Crystal record: CoPtNiSi3 (Pmm2)

The starting structure is that of NiSi2 (Fm-3m), with 1/2 of the Ni replaced by Co and 1/4 of the Si replaced by Pt in one ordered arrangement.

We optimised the atoms and lattice with plane-wave r2SCAN in VASP, keeping the symmetry. For comparison we relaxed it with PBEsol (VASP) and the machine-learned potential PET-OMat-S.

Computing times, on virtual CPUs of a shared Intel Xeon server
Method | k-points | One run
r2SCAN (VASP) | 10×10×7 | not given
r2SCAN (GPAW) | 10×10×7 | 6.8 min on 8 CPUs
PBEsol (VASP) | 10×10×7 | not given
TPSS (VASP) | 10×10×7 | not given
PET-OMat-S | n/a | under 1 s on 1 CPU
One run is the wall time to compute the 6-atom cell from scratch, at fixed geometry with those k-points, plus any analysis of its bands, orbitals and charges, which differs between methods.

A machine-learned potential finds that this structure, once disturbed, distorts and gains at least 8 meV per atom. The properties listed below are for a state with no moment on Co or Ni. The density of states is a broadened average over interpolated bands, and can be 20% or more from the value at the Fermi level itself. The k-mesh alone can make changes of about 3% in the density of states, so its trend here is hardly resolved.

Formation energy (eV/atom): r2SCAN gives −0.309, PBEsol gives −0.418, PET-OMat-S gives −0.353
Volume per atom (Å³): r2SCAN gives 13.50, PBEsol gives 13.41, PET-OMat-S gives 13.80
Density of states at E_F (states/eV per atom): r2SCAN gives 0.52, PBEsol gives 0.55

It has no band gap in r2SCAN.

At 0 K, PET-OMat-S finds almost no stiffness against one strain.

The crystal is orthorhombic (Pmm2). Its primitive cell in POSCAR format:
CoPtNiSi3
1.0
0 3.7958 0
0 0 3.7245
5.7284 0 0
Si Co Ni Pt
3 1 1 1
Direct
0 0.5 0.2607
0 0.5 0.7376
0.5 0 0.2483
0.5 0.5 0.469
0 0 0.0301
0.5 0 0.7543